Relaxed structures: MgCd7Te8

In MgCd7Te8, one Cd atom in 14 (site 3 of 3) was replaced by Al, V or In. All runs used one cell of 32 atoms, in which the atoms and the lattice relaxed.

Al substituting for Cd (site 3 of 3) in MgCd7Te8 (I-42m), 1 in 14, relaxed in r2SCAN:
32
Lattice="-6.546 6.546 0 -6.5602 -6.5602 0 -3.2801 -3.2801 13.0873" pbc="T T T"
Mg -3.28 -3.28 0
Te -8.137 -4.984 1.538
Te -11.53 -1.591 1.538
Te -4.895 -1.666 1.598
Te -8.212 1.651 1.598
Cd -6.541 -3.289 3.252
Cd -9.835 0.005 3.252
Cd -3.271 -0.019 3.252
Cd -6.565 3.275 3.252
Te -4.93 -4.93 4.908
Te -8.215 -1.669 4.872
Te -1.63 -1.63 4.908
Te -4.891 1.655 4.872
Cd -3.28 -3.28 6.533
Cd -6.553 -0.007 6.484
Cd -6.56 -6.56 6.575
Cd -9.833 -3.287 6.574
Te -8.191 -4.929 8.234
Te -11.475 -1.645 8.234
Te -4.921 -1.639 8.17
Te -8.185 1.625 8.17
Cd -9.86 -6.578 9.832
Cd -13.124 -3.314 9.832
Cd -6.543 -3.26 9.832
Cd -9.806 0.003 9.832
Te -11.496 -4.95 11.493
Te -8.17 -1.624 11.493
Te -8.256 -8.256 11.553
Te -4.864 -4.864 11.553
Cd -9.833 -3.287 13.085
Al -3.28 -3.28 13.079
Mg -6.553 -0.007 13.085

Al substituting for Cd (site 3 of 3) in MgCd7Te8 (I-42m), 1 in 14, relaxed in PBEsol:
32
Lattice="-6.482 6.482 0 -6.5077 -6.5077 0 -3.2539 -3.2539 12.9447" pbc="T T T"
Te -8.066 -4.95 1.54
Te -11.432 -1.584 1.54
Te -4.86 -1.648 1.592
Te -8.13 1.622 1.592
Cd -6.483 -3.266 3.221
Cd -9.748 -0.001 3.221
Cd -3.242 -0.024 3.221
Cd -6.506 3.241 3.221
Te -8.149 -1.667 4.823
Te -4.841 1.641 4.823
Te -4.889 -4.889 4.863
Te -1.618 -1.618 4.863
Cd -6.495 -0.013 6.396
Cd -6.508 -6.508 6.501
Cd -9.749 -3.267 6.512
Cd -3.254 -3.254 6.466
Te -8.12 -4.895 8.145
Te -11.377 -1.638 8.145
Te -4.884 -1.624 8.073
Te -8.106 1.598 8.073
Cd -9.783 -6.529 9.716
Cd -13.011 -3.301 9.716
Cd -6.486 -3.232 9.716
Cd -9.714 -0.004 9.716
Te -8.195 -8.195 11.411
Te -11.39 -4.908 11.361
Te -4.82 -4.82 11.411
Te -8.107 -1.625 11.361
Mg -6.508 -6.508 12.942
Cd -9.749 -3.267 12.943
Al -3.254 -3.254 12.937
Mg -6.495 -0.013 12.942

V substituting for Cd (site 3 of 3) in MgCd7Te8 (I-42m), 1 in 14, spin-polarized, relaxed in r2SCAN:
32
Lattice="-6.5864 6.5864 0 -6.5286 -6.5286 0 -3.2643 -3.2643 12.968" pbc="T T T"
V -6.529 -6.529 0.161
Te -8.217 -4.84 1.527
Te -11.426 -1.631 1.527
Te -4.894 -1.634 1.578
Te -8.221 1.692 1.578
Cd -6.56 -3.246 3.212
Cd -9.833 0.027 3.212
Cd -3.282 0.031 3.212
Cd -6.555 3.304 3.212
Te -4.906 -4.906 4.819
Te -1.622 -1.622 4.819
Te -8.2 -1.613 4.856
Te -4.915 1.671 4.856
Cd -3.264 -3.264 6.45
Cd -6.529 -6.529 6.485
Cd -9.822 -3.235 6.538
Cd -6.557 0.029 6.49
Te -8.159 -4.899 8.137
Te -11.485 -1.572 8.137
Te -4.9 -1.628 8.092
Te -8.215 1.686 8.092
Cd -9.788 -6.558 9.768
Cd -6.499 -3.269 9.768
Cd -13.145 -3.202 9.768
Cd -9.855 0.088 9.768
Te -11.464 -4.877 11.331
Te -8.18 -1.594 11.331
Te -8.226 -8.226 11.464
Te -4.832 -4.832 11.464
Mg -6.529 -6.529 12.943
Mg -6.557 0.029 12.898
Cd -9.822 -3.235 12.958

V substituting for Cd (site 3 of 3) in MgCd7Te8 (I-42m), 1 in 14, spin-polarized, relaxed in PBEsol:
32
Lattice="-6.5032 6.5032 0 -6.4765 -6.4765 0 -3.2382 -3.2382 12.8432" pbc="T T T"
V -6.476 -6.476 0.095
Te -8.087 -4.866 1.495
Te -11.369 -1.583 1.495
Te -4.853 -1.623 1.579
Te -8.126 1.65 1.579
Cd -6.495 -3.242 3.18
Cd -9.745 0.008 3.18
Cd -3.234 0.019 3.18
Cd -6.484 3.269 3.18
Te -4.867 -4.867 4.789
Te -8.129 -1.626 4.798
Te -1.61 -1.61 4.789
Te -4.85 1.653 4.798
Cd -6.476 -6.476 6.427
Cd -3.238 -3.238 6.396
Cd -6.49 0.013 6.394
Cd -9.728 -3.225 6.481
Te -4.861 -1.615 8.012
Te -8.119 1.642 8.012
Te -8.085 -4.868 8.072
Te -11.371 -1.582 8.072
Cd -9.713 -6.511 9.669
Cd -13.014 -3.21 9.669
Cd -6.442 -3.24 9.669
Cd -9.743 0.061 9.669
Te -11.352 -4.849 11.233
Te -8.104 -1.601 11.233
Te -8.177 -8.177 11.362
Te -4.776 -4.776 11.362
Mg -6.476 -6.476 12.826
Cd -9.728 -3.225 12.84
Mg -6.49 0.013 12.799

In substituting for Cd (site 3 of 3) in MgCd7Te8 (I-42m), 1 in 14, relaxed in r2SCAN:
32
Lattice="-6.5686 6.5686 0 -6.5747 -6.5747 0 -3.2874 -3.2874 13.1407" pbc="T T T"
Mg -9.859 -3.29 0.004
Mg -3.287 -3.287 0.028
Te -4.916 -1.659 1.621
Te -8.228 1.653 1.621
Te -8.281 -4.869 1.688
Te -11.438 -1.712 1.688
Cd -6.566 -3.261 3.299
Cd -9.829 0.002 3.299
Cd -3.314 -0.008 3.299
Cd -6.577 3.255 3.299
Te -4.929 -4.929 4.923
Te -8.186 -1.618 4.947
Te -1.646 -1.646 4.923
Te -4.957 1.612 4.947
Cd -9.859 -3.29 6.507
Cd -6.575 -6.575 6.565
Cd -3.287 -3.287 6.571
Cd -6.572 -0.003 6.637
Te -8.233 -4.916 8.171
Te -11.485 -1.665 8.171
Te -4.917 -1.658 8.246
Te -8.226 1.652 8.246
Cd -9.855 -6.538 9.841
Cd -13.107 -3.287 9.841
Cd -6.611 -3.294 9.841
Cd -9.863 -0.043 9.841
Te -8.122 -8.122 11.451
Te -11.52 -4.952 11.524
Te -5.028 -5.028 11.451
Te -8.198 -1.629 11.524
Cd -9.859 -3.29 13.137
In -3.287 -3.287 13.099

In substituting for Cd (site 3 of 3) in MgCd7Te8 (I-42m), 1 in 14, relaxed in PBEsol:
32
Lattice="-6.5067 6.5067 0 -6.5112 -6.5112 0 -3.2556 -3.2556 13.0137" pbc="T T T"
Mg -3.256 -3.256 0.035
Te -4.878 -1.633 1.615
Te -8.14 1.629 1.615
Te -8.196 -4.826 1.679
Te -11.333 -1.69 1.679
Cd -6.499 -3.229 3.274
Cd -9.736 0.007 3.274
Cd -3.282 -0.012 3.274
Cd -6.518 3.225 3.274
Te -4.881 -4.881 4.878
Te -8.113 -1.607 4.899
Te -1.63 -1.63 4.878
Te -4.905 1.602 4.899
Cd -6.511 -6.511 6.5
Cd -9.765 -3.258 6.456
Cd -3.256 -3.256 6.507
Cd -6.509 -0.002 6.562
Te -8.15 -4.872 8.095
Te -11.379 -1.644 8.095
Te -4.872 -1.64 8.158
Te -8.146 1.635 8.158
Cd -9.765 -6.478 9.739
Cd -12.985 -3.258 9.739
Cd -6.544 -3.258 9.739
Cd -9.765 -0.037 9.739
Te -8.058 -8.058 11.338
Te -4.964 -4.964 11.338
Te -11.4 -4.893 11.399
Te -8.129 -1.622 11.399
Cd -9.765 -3.258 13.008
In -3.256 -3.256 12.987
Mg -6.509 -0.002 13.003
